Relaxed structures: In2AlAs3

One point defect at a time was put into In2AlAs3: Al vacancy; As vacancy (next to 3 Al and 1 In); As-on-In antisite (site 2 of 2). The perfect cell has 24 atoms. Its lattice was held, and the atoms relaxed.

A neutral Al vacancy in In2AlAs3 (P3m1), 24-atom cell, relaxed in r2SCAN (VASP):
{"group": "P3m1", "cell": {"a": 8.43, "c": 10.343}, "sites": [["Al", "3d", 0.002, 0.501, 0.0845], ["As", "1a", 0, 0, 0.2786], ["As", "1b", "1/3", "2/3", 0.6678], ["As", "1c", "2/3", "1/3", 0.0134], ["As", "3d", 0.168, 0.336, 0.0204], ["As", "3d", 0.3288, 0.1644, 0.6643], ["As", "3d", 0.5015, 0.003, 0.3228], ["In", "1b", "1/3", "2/3", 0.4112], ["In", "1c", "2/3", "1/3", 0.754], ["In", "3d", 0.1661, 0.3322, 0.7657], ["In", "3d", 0.3166, 0.1583, 0.4064]]}

A neutral Al vacancy in In2AlAs3 (P3m1), 24-atom cell, relaxed in PBEsol (GPAW):
{"group": "P3m1", "cell": {"a": 8.407, "c": 10.298}, "sites": [["Al", "3d", 0.338, 0.169, 0.0826], ["As", "1a", 0, 0, 0.0124], ["As", "1b", "1/3", "2/3", 0.2583], ["As", "1c", "2/3", "1/3", 0.673], ["As", "3d", 0.0107, 0.5053, 0.0262], ["As", "3d", 0.17, 0.34, 0.663], ["As", "3d", 0.3305, 0.1653, 0.3237], ["In", "1a", 0, 0, 0.7518], ["In", "1c", "2/3", "1/3", 0.4143], ["In", "3d", 0.0031, 0.5015, 0.7697], ["In", "3d", 0.1779, 0.3557, 0.404]]}

A neutral As vacancy (next to 3 Al and 1 In) in In2AlAs3 (P3m1), 24-atom cell, spin-polarized, relaxed in r2SCAN (VASP):
{"group": "P3m1", "cell": {"a": 8.43, "c": 10.343}, "sites": [["Al", "1b", "1/3", "2/3", 0.0899], ["Al", "3d", 0.3547, 0.1773, 0.0743], ["As", "1b", "1/3", "2/3", 0.3297], ["As", "1c", "2/3", "1/3", 0.6602], ["As", "3d", 0.0055, 0.5027, 0.0032], ["As", "3d", 0.1526, 0.3052, 0.6743], ["As", "3d", 0.3281, 0.1641, 0.3106], ["In", "1a", 0, 0, 0.84], ["In", "1c", "2/3", "1/3", 0.4029], ["In", "3d", 0.0087, 0.5043, 0.7419], ["In", "3d", 0.1638, 0.3275, 0.4172]]}

A neutral As vacancy (next to 3 Al and 1 In) in In2AlAs3 (P3m1), 24-atom cell, spin-polarized, relaxed in PBEsol (GPAW):
{"group": "P3m1", "cell": {"a": 8.407, "c": 10.298}, "sites": [["Al", "1b", "1/3", "2/3", 0.0905], ["Al", "3d", 0.3492, 0.1746, 0.0714], ["As", "1b", "1/3", "2/3", 0.333], ["As", "1c", "2/3", "1/3", 0.6593], ["As", "3d", 0.006, 0.503, 0.0021], ["As", "3d", 0.151, 0.302, 0.6762], ["As", "3d", 0.3274, 0.1637, 0.3103], ["In", "1a", 0, 0, 0.8451], ["In", "1c", "2/3", "1/3", 0.4009], ["In", "3d", 0.0092, 0.5046, 0.7411], ["In", "3d", 0.1631, 0.3263, 0.4184]]}

A neutral As-on-In antisite (site 2 of 2) in In2AlAs3 (P3m1), 24-atom cell, relaxed in r2SCAN (VASP):
{"group": "P3m1", "cell": {"a": 8.43, "c": 10.343}, "sites": [["Al", "1b", "1/3", "2/3", 0.0824], ["Al", "3d", 0.3326, 0.1663, 0.0835], ["As", "1a", 0, 0, 0.0199], ["As", "1a", 0, 0, 0.7551], ["As", "1b", "1/3", "2/3", 0.3189], ["As", "1c", "2/3", "1/3", 0.6665], ["As", "3d", 0, 0.5, 0.0137], ["As", "3d", 0.165, 0.33, 0.6641], ["As", "3d", 0.335, 0.1675, 0.32], ["In", "1c", "2/3", "1/3", 0.413], ["In", "3d", 0.1664, 0.3329, 0.4089], ["In", "3d", 0.5003, 0.0006, 0.7578]]}

A neutral As-on-In antisite (site 2 of 2) in In2AlAs3 (P3m1), 24-atom cell, relaxed in PBEsol (GPAW):
{"group": "P3m1", "cell": {"a": 8.407, "c": 10.298}, "sites": [["Al", "1b", "1/3", "2/3", 0.0829], ["Al", "3d", 0.3329, 0.1664, 0.082], ["As", "1a", 0, 0, 0.0139], ["As", "1a", 0, 0, 0.7544], ["As", "1b", "1/3", "2/3", 0.3211], ["As", "1c", "2/3", "1/3", 0.6647], ["As", "3d", 0.0001, 0.5001, 0.0137], ["As", "3d", 0.1656, 0.3312, 0.6662], ["As", "3d", 0.3333, 0.1666, 0.3202], ["In", "1c", "2/3", "1/3", 0.4104], ["In", "3d", 0.1664, 0.3328, 0.4107], ["In", "3d", 0.5008, 0.0017, 0.7581]]}
